Relaxed structures: SbNbC2

A uniaxial stress strained a sheet of SbNbC2 in its plane, at right angles to a shortest lattice vector. Positive strain is tensile. The atoms and the rest of the lattice relaxed, so that the only stress is the imposed one.

A sheet of SbNbC2, relaxed in PBEsol (VASP):
4
Lattice="0 3.3823 0 -2.9291 -1.6911 0 0 0 16.5123" pbc="T T F"
Sb 0 0 6.482
C -0.976 1.691 7.521
Nb -0.976 1.691 9.624
C -1.953 0 10.133

A sheet of SbNbC2, -2.4% uniaxial strain in its plane, at right angles to a shortest lattice vector, relaxed in PBEsol (VASP):
4
Lattice="0 3.4182 0 -2.8588 -1.7091 0 0 0 16.5123" pbc="T T F"
Sb -0.018 0 6.471
C -0.952 1.709 7.518
Nb -0.957 1.709 9.621
C -1.886 0 10.149

A sheet of SbNbC2, -1.2% uniaxial strain in its plane, at right angles to a shortest lattice vector, relaxed in PBEsol (VASP):
4
Lattice="0 3.3992 0 -2.894 -1.6996 0 0 0 16.5123" pbc="T T F"
Sb -0.009 0 6.476
C -0.964 1.7 7.519
Nb -0.966 1.7 9.622
C -1.919 0 10.142

A sheet of SbNbC2, +1.2% uniaxial strain in its plane, at right angles to a shortest lattice vector, relaxed in PBEsol (VASP):
4
Lattice="0 3.3672 0 -2.9643 -1.6836 0 0 0 16.5123" pbc="T T F"
Sb -2.956 1.684 6.488
C -0.988 1.684 7.523
Nb -0.987 1.684 9.625
C -1.986 0 10.123

A sheet of SbNbC2, +2.4% uniaxial strain in its plane, at right angles to a shortest lattice vector, relaxed in PBEsol (VASP):
4
Lattice="0 3.3529 0 -2.9994 -1.6764 0 0 0 16.5123" pbc="T T F"
Sb -2.984 1.676 6.494
C -1 1.676 7.525
Nb -0.997 1.676 9.627
C -2.018 0 10.113

A sheet of SbNbC2, +2.4% uniaxial strain in its plane, at right angles to a shortest lattice vector, other dimensions held, relaxed in PBEsol (VASP):
4
Lattice="0 3.3823 0 -2.9994 -1.6911 0 0 0 16.5123" pbc="T T F"
Sb -2.988 1.691 6.501
C -0.999 1.691 7.528
Nb -0.998 1.691 9.628
C -2.013 0 10.103
